Relaxed structures: BaPd2S4

Biaxial strain was applied to BaPd2S4 in the (001) plane. Positive strain is tensile. The atoms and the rest of the lattice relaxed, so that the only stress is the imposed one.

BaPd2S4 (P21/m), relaxed in r2SCAN (VASP):
{"group": "P2_1/m", "cell": {"a": 6.75, "b": 6.817, "c": 7.264, "beta": 110.09}, "sites": [["Ba", "2e", 0.2846, 0.25, 0.4943], ["Pd", "2a", 0, 0, 0], ["Pd", "2e", 0.4825, 0.75, 0.9889], ["S", "2e", 0.0259, 0.25, 0.7873], ["S", "2e", 0.2035, 0.75, 0.49], ["S", "4f", 0.3677, 0.0046, 0.1443]]}

BaPd2S4 (P21/m), relaxed in PBEsol (VASP):
{"group": "P2_1/m", "cell": {"a": 6.648, "b": 6.753, "c": 7.155, "beta": 110.53}, "sites": [["Ba", "2e", 0.2809, 0.25, 0.4919], ["Pd", "2a", 0, 0, 0], ["Pd", "2e", 0.4804, 0.75, 0.9876], ["S", "2e", 0.0273, 0.25, 0.7874], ["S", "2e", 0.2118, 0.75, 0.4949], ["S", "4f", 0.3704, 0.0044, 0.1476]]}

BaPd2S4 (P21/m), -1.6% biaxial strain in the (001) plane, relaxed in r2SCAN (VASP):
{"group": "P2_1/m", "cell": {"a": 6.642, "b": 6.708, "c": 7.41, "beta": 110.25}, "sites": [["Ba", "2e", 0.2818, 0.25, 0.4924], ["Pd", "2a", 0, 0, 0], ["Pd", "2e", 0.4796, 0.75, 0.9884], ["S", "2e", 0.0307, 0.25, 0.7894], ["S", "2e", 0.2026, 0.75, 0.484], ["S", "4f", 0.3726, 0.0055, 0.1495]]}

BaPd2S4 (P21/m), -1.6% biaxial strain in the (001) plane, relaxed in PBEsol (VASP):
{"group": "P2_1/m", "cell": {"a": 6.541, "b": 6.645, "c": 7.304, "beta": 110.68}, "sites": [["Ba", "2e", 0.2774, 0.25, 0.49], ["Pd", "2a", 0, 0, 0], ["Pd", "2e", 0.4772, 0.75, 0.9878], ["S", "2e", 0.0324, 0.25, 0.7899], ["S", "2e", 0.2106, 0.75, 0.4881], ["S", "4f", 0.3756, 0.0058, 0.1531]]}

BaPd2S4 (P21/m), -0.8% biaxial strain in the (001) plane, relaxed in r2SCAN (VASP):
{"group": "P2_1/m", "cell": {"a": 6.696, "b": 6.762, "c": 7.337, "beta": 110.17}, "sites": [["Ba", "2e", 0.2833, 0.25, 0.4934], ["Pd", "2a", 0, 0, 0], ["Pd", "2e", 0.4812, 0.75, 0.9888], ["S", "2e", 0.0284, 0.25, 0.7884], ["S", "2e", 0.203, 0.75, 0.487], ["S", "4f", 0.3701, 0.005, 0.1469]]}

BaPd2S4 (P21/m), -0.8% biaxial strain in the (001) plane, relaxed in PBEsol (VASP):
{"group": "P2_1/m", "cell": {"a": 6.594, "b": 6.699, "c": 7.229, "beta": 110.61}, "sites": [["Ba", "2e", 0.2791, 0.25, 0.4909], ["Pd", "2a", 0, 0, 0], ["Pd", "2e", 0.4788, 0.75, 0.9877], ["S", "2e", 0.0299, 0.25, 0.7887], ["S", "2e", 0.2111, 0.75, 0.4915], ["S", "4f", 0.373, 0.005, 0.1504]]}

BaPd2S4 (P21/m), +0.8% biaxial strain in the (001) plane, relaxed in r2SCAN (VASP):
{"group": "P2_1/m", "cell": {"a": 6.805, "b": 6.871, "c": 7.191, "beta": 110.0}, "sites": [["Ba", "2e", 0.286, 0.25, 0.4951], ["Pd", "2a", 0, 0, 0], ["Pd", "2e", 0.4839, 0.75, 0.9891], ["S", "2e", 0.0235, 0.25, 0.7862], ["S", "2e", 0.2044, 0.75, 0.4931], ["S", "4f", 0.3652, 0.0042, 0.1414]]}

BaPd2S4 (P21/m), +0.8% biaxial strain in the (001) plane, relaxed in PBEsol (VASP):
{"group": "P2_1/m", "cell": {"a": 6.701, "b": 6.807, "c": 7.081, "beta": 110.44}, "sites": [["Ba", "2e", 0.2826, 0.25, 0.4927], ["Pd", "2a", 0, 0, 0], ["Pd", "2e", 0.4818, 0.75, 0.9875], ["S", "2e", 0.0248, 0.25, 0.7862], ["S", "2e", 0.2128, 0.75, 0.4982], ["S", "4f", 0.3679, 0.0037, 0.1446]]}

BaPd2S4 (P21/m), +1.6% biaxial strain in the (001) plane, relaxed in r2SCAN (VASP):
{"group": "P2_1/m", "cell": {"a": 6.86, "b": 6.926, "c": 7.119, "beta": 109.9}, "sites": [["Ba", "2e", 0.2872, 0.25, 0.4959], ["Pd", "2a", 0, 0, 0], ["Pd", "2e", 0.4852, 0.75, 0.9893], ["S", "2e", 0.0211, 0.25, 0.7852], ["S", "2e", 0.2054, 0.75, 0.4961], ["S", "4f", 0.3627, 0.0038, 0.1385]]}

BaPd2S4 (P21/m), +1.6% biaxial strain in the (001) plane, relaxed in PBEsol (VASP):
{"group": "P2_1/m", "cell": {"a": 6.754, "b": 6.861, "c": 7.006, "beta": 110.35}, "sites": [["Ba", "2e", 0.2844, 0.25, 0.4934], ["Pd", "2a", 0, 0, 0], ["Pd", "2e", 0.4831, 0.75, 0.9873], ["S", "2e", 0.0221, 0.25, 0.7848], ["S", "2e", 0.2143, 0.75, 0.5015], ["S", "4f", 0.3653, 0.0032, 0.1415]]}

BaPd2S4 (P21/m), +1.6% biaxial strain in the (001) plane, other dimensions held, relaxed in r2SCAN (VASP):
{"group": "P2_1/m", "cell": {"a": 6.859, "b": 6.926, "c": 7.278, "beta": 110.38}, "sites": [["Ba", "2e", 0.2866, 0.25, 0.4966], ["Pd", "2a", 0, 0, 0], ["Pd", "2e", 0.4854, 0.75, 0.9908], ["S", "2e", 0.022, 0.25, 0.7887], ["S", "2e", 0.2061, 0.75, 0.4884], ["S", "4f", 0.3649, 0.0047, 0.1382]]}

BaPd2S4 (P21/m), +1.6% biaxial strain in the (001) plane, other dimensions held, relaxed in PBEsol (VASP):
{"group": "P2_1/m", "cell": {"a": 6.754, "b": 6.861, "c": 7.169, "beta": 110.83}, "sites": [["Ba", "2e", 0.2835, 0.25, 0.4943], ["Pd", "2a", 0, 0, 0], ["Pd", "2e", 0.4835, 0.75, 0.9896], ["S", "2e", 0.0231, 0.25, 0.7887], ["S", "2e", 0.2146, 0.75, 0.4932], ["S", "4f", 0.3675, 0.0045, 0.141]]}
